Relaxed structures: Fe3Co5

A uniaxial stress strained Fe3Co5 along [001]. Positive strain is tensile. Indices refer to the conventional cell of the ordered crystal (Pmm2). On the cubic axes of the simpler crystal in which Fe and Co aren't told apart, [001] is of the type <110>. The atoms and the rest of the lattice relaxed, so that the only stress is the imposed one.

Fe3Co5 (Pmm2), spin-polarized, relaxed in PBE:
{"group": "Pmm2", "cell": {"a": 2.827, "b": 4.009, "c": 8.033}, "sites": [["Co", "1a", 0, 0, 0.4997], ["Co", "1b", 0, 0.5, 0.2512], ["Co", "1b", 0, 0.5, 0.7435], ["Co", "1c", 0.5, 0, 0.7562], ["Co", "1d", 0.5, 0.5, 0.9978], ["Fe", "1a", 0, 0, 0.9992], ["Fe", "1c", 0.5, 0, 0.2511], ["Fe", "1d", 0.5, 0.5, 0.5014]]}

Fe3Co5 (Pmm2), -1.5% uniaxial strain along [001], spin-polarized, relaxed in PBE:
{"group": "Pmm2", "cell": {"a": 2.858, "b": 4.0, "c": 7.913}, "sites": [["Co", "1a", 0, 0, 0.4999], ["Co", "1b", 0, 0.5, 0.251], ["Co", "1b", 0, 0.5, 0.7439], ["Co", "1c", 0.5, 0, 0.7558], ["Co", "1d", 0.5, 0.5, 0.9977], ["Fe", "1a", 0, 0, 0.999], ["Fe", "1c", 0.5, 0, 0.2511], ["Fe", "1d", 0.5, 0.5, 0.5015]]}

Fe3Co5 (Pmm2), -0.75% uniaxial strain along [001], spin-polarized, relaxed in PBE:
{"group": "Pmm2", "cell": {"a": 2.841, "b": 4.005, "c": 7.974}, "sites": [["Co", "1a", 0, 0, 0.4998], ["Co", "1b", 0, 0.5, 0.2511], ["Co", "1b", 0, 0.5, 0.7437], ["Co", "1c", 0.5, 0, 0.7559], ["Co", "1d", 0.5, 0.5, 0.9978], ["Fe", "1a", 0, 0, 0.9991], ["Fe", "1c", 0.5, 0, 0.2511], ["Fe", "1d", 0.5, 0.5, 0.5014]]}

Fe3Co5 (Pmm2), +0.75% uniaxial strain along [001], spin-polarized, relaxed in PBE:
{"group": "Pmm2", "cell": {"a": 2.814, "b": 4.012, "c": 8.094}, "sites": [["Co", "1a", 0, 0, 0.4996], ["Co", "1b", 0, 0.5, 0.2512], ["Co", "1b", 0, 0.5, 0.7433], ["Co", "1c", 0.5, 0, 0.7564], ["Co", "1d", 0.5, 0.5, 0.9978], ["Fe", "1a", 0, 0, 0.9993], ["Fe", "1c", 0.5, 0, 0.2511], ["Fe", "1d", 0.5, 0.5, 0.5014]]}

Fe3Co5 (Pmm2), +1.5% uniaxial strain along [001], spin-polarized, relaxed in PBE:
{"group": "Pmm2", "cell": {"a": 2.802, "b": 4.014, "c": 8.154}, "sites": [["Co", "1a", 0, 0, 0.4995], ["Co", "1b", 0, 0.5, 0.2513], ["Co", "1b", 0, 0.5, 0.743], ["Co", "1c", 0.5, 0, 0.7567], ["Co", "1d", 0.5, 0.5, 0.9978], ["Fe", "1a", 0, 0, 0.9993], ["Fe", "1c", 0.5, 0, 0.251], ["Fe", "1d", 0.5, 0.5, 0.5013]]}

Fe3Co5 (Pmm2), +1.5% uniaxial strain along [001], other dimensions held, spin-polarized, relaxed in PBE:
{"group": "Pmm2", "cell": {"a": 2.827, "b": 4.009, "c": 8.154}, "sites": [["Co", "1a", 0, 0, 0.4994], ["Co", "1b", 0, 0.5, 0.2513], ["Co", "1b", 0, 0.5, 0.743], ["Co", "1c", 0.5, 0, 0.7567], ["Co", "1d", 0.5, 0.5, 0.9978], ["Fe", "1a", 0, 0, 0.9992], ["Fe", "1c", 0.5, 0, 0.2511], ["Fe", "1d", 0.5, 0.5, 0.5015]]}
